Relaxed structures: TaPt2

Films of TaPt2 with (001) faces were cut to different thicknesses. Each has the bulk's composition, and bare surfaces. The in-plane lattice was held at the bulk's, and all atoms relaxed.

TaPt2 (Cmcm), relaxed in r2SCAN+rVV10:
{"group": "Cmcm", "cell": {"a": 8.41, "b": 4.794, "c": 4.748}, "sites": [["Pt", "8g", 0.1623, 0.219, 0.25], ["Ta", "4c", 0, 0.2695, 0.75]]}

The (001) surface of TaPt2 (Cmcm), 4.7 Å film, relaxed in r2SCAN:
6
Lattice="4.8545 0.0058 0 -2.3867 4.1746 0 0 0 15.3629" pbc="T T F"
Pt 1.898 2.474 6.54
Pt -0.627 3.8 6.54
Ta -0.598 1.046 6.597
Pt 3.095 0.381 8.823
Pt 0.569 1.707 8.823
Ta -1.789 3.129 8.766

The (001) surface of TaPt2 (Cmcm), 4.7 Å film, relaxed in PBEsol:
6
Lattice="4.8328 0.0001 0 -2.381 4.1646 0 0 0 15.3629" pbc="T T F"
Pt 1.885 2.462 6.548
Pt -0.626 3.79 6.548
Ta -0.596 1.043 6.596
Pt 3.078 0.375 8.815
Pt 0.567 1.703 8.815
Ta -1.785 3.122 8.767

The (001) surface of TaPt2 (Cmcm), 7.1 Å film, relaxed in r2SCAN:
9
Lattice="4.8545 0.0058 0 -2.3867 4.1746 0 0 0 17.7257" pbc="T T F"
Ta -0.623 1.09 6.55
Pt 1.859 2.51 6.538
Pt -0.638 3.851 6.538
Pt 3.068 0.429 8.863
Pt 0.541 1.754 8.863
Ta -1.816 3.176 8.863
Ta -0.623 1.09 11.176
Pt 1.859 2.51 11.187
Pt -0.638 3.851 11.187

The (001) surface of TaPt2 (Cmcm), 7.1 Å film, relaxed in PBEsol:
9
Lattice="4.8328 0.0001 0 -2.381 4.1646 0 0 0 17.7257" pbc="T T F"
Ta -0.622 1.088 6.557
Pt 1.845 2.499 6.55
Pt -0.638 3.842 6.55
Pt 3.051 0.421 8.863
Pt 0.541 1.749 8.863
Ta -1.811 3.168 8.863
Ta -0.622 1.088 11.169
Pt 1.845 2.499 11.175
Pt -0.638 3.842 11.175

The (001) surface of TaPt2 (Cmcm), 9.5 Å film, relaxed in r2SCAN:
12
Lattice="4.8545 0.0058 0 -2.3867 4.1746 0 0 0 20.0886" pbc="T T F"
Pt 1.914 2.407 6.515
Pt -0.577 3.752 6.515
Ta -0.566 0.991 6.55
Ta -1.737 3.038 8.806
Pt 3.154 0.262 8.865
Pt 0.642 1.595 8.865
Pt 1.826 2.585 11.224
Pt -0.687 3.918 11.224
Ta -0.65 1.136 11.283
Ta -1.82 3.184 13.538
Pt 3.045 0.428 13.573
Pt 0.554 1.774 13.573

The (001) surface of TaPt2 (Cmcm), 9.5 Å film, relaxed in PBEsol:
12
Lattice="4.8328 0.0001 0 -2.381 4.1646 0 0 0 20.0886" pbc="T T F"
Ta -0.595 1.041 6.58
Pt 1.859 2.459 6.551
Pt -0.611 3.81 6.551
Ta -1.704 2.981 8.818
Pt 3.174 0.185 8.882
Pt 0.682 1.523 8.882
Pt 1.769 2.642 11.207
Pt -0.722 3.98 11.207
Ta -0.677 1.184 11.271
Pt 3.063 0.355 13.538
Pt 0.592 1.705 13.538
Ta -1.786 3.123 13.508

The (001) surface of TaPt2 (Cmcm), 11.8 Å film, relaxed in r2SCAN:
15
Lattice="4.8545 0.0058 0 -2.3867 4.1746 0 0 0 22.4514" pbc="T T F"
Ta -0.622 1.088 6.541
Pt 1.859 2.507 6.499
Pt -0.636 3.85 6.499
Pt 3.108 0.328 8.845
Pt 0.608 1.669 8.845
Ta -1.78 3.114 8.801
Ta -0.658 1.151 11.226
Pt 1.805 2.595 11.226
Pt -0.684 3.941 11.226
Pt 3.108 0.328 13.606
Pt 0.608 1.669 13.606
Ta -1.78 3.114 13.65
Ta -0.622 1.088 15.911
Pt 1.859 2.507 15.953
Pt -0.636 3.85 15.953

The (001) surface of TaPt2 (Cmcm), 11.8 Å film, relaxed in PBEsol:
15
Lattice="4.8328 0.0001 0 -2.381 4.1646 0 0 0 22.4514" pbc="T T F"
Pt 1.828 2.523 6.544
Pt -0.65 3.869 6.544
Ta -0.633 1.108 6.574
Ta -1.751 3.063 8.826
Pt 3.126 0.26 8.87
Pt 0.642 1.603 8.87
Ta -0.688 1.203 11.226
Pt 1.753 2.642 11.226
Pt -0.714 3.995 11.226
Pt 3.126 0.26 13.582
Pt 0.642 1.603 13.582
Ta -1.751 3.063 13.626
Ta -0.633 1.108 15.877
Pt 1.828 2.523 15.907
Pt -0.65 3.869 15.907

The (001) surface of TaPt2 (Cmcm), 11.8 Å film, relaxed in r2SCAN+rVV10:
15
Lattice="4.84 0.0058 0 -2.3796 4.1622 0 0 0 22.4514" pbc="T T F"
Pt 1.85 2.502 6.516
Pt -0.634 3.843 6.516
Ta -0.622 1.087 6.552
Ta -1.77 3.096 8.812
Pt 3.104 0.314 8.856
Pt 0.615 1.652 8.856
Ta -0.664 1.161 11.226
Pt 1.789 2.602 11.226
Pt -0.69 3.946 11.226
Pt 3.104 0.314 13.596
Pt 0.615 1.652 13.596
Ta -1.77 3.096 13.64
Ta -0.622 1.087 15.9
Pt 1.85 2.502 15.935
Pt -0.634 3.843 15.935
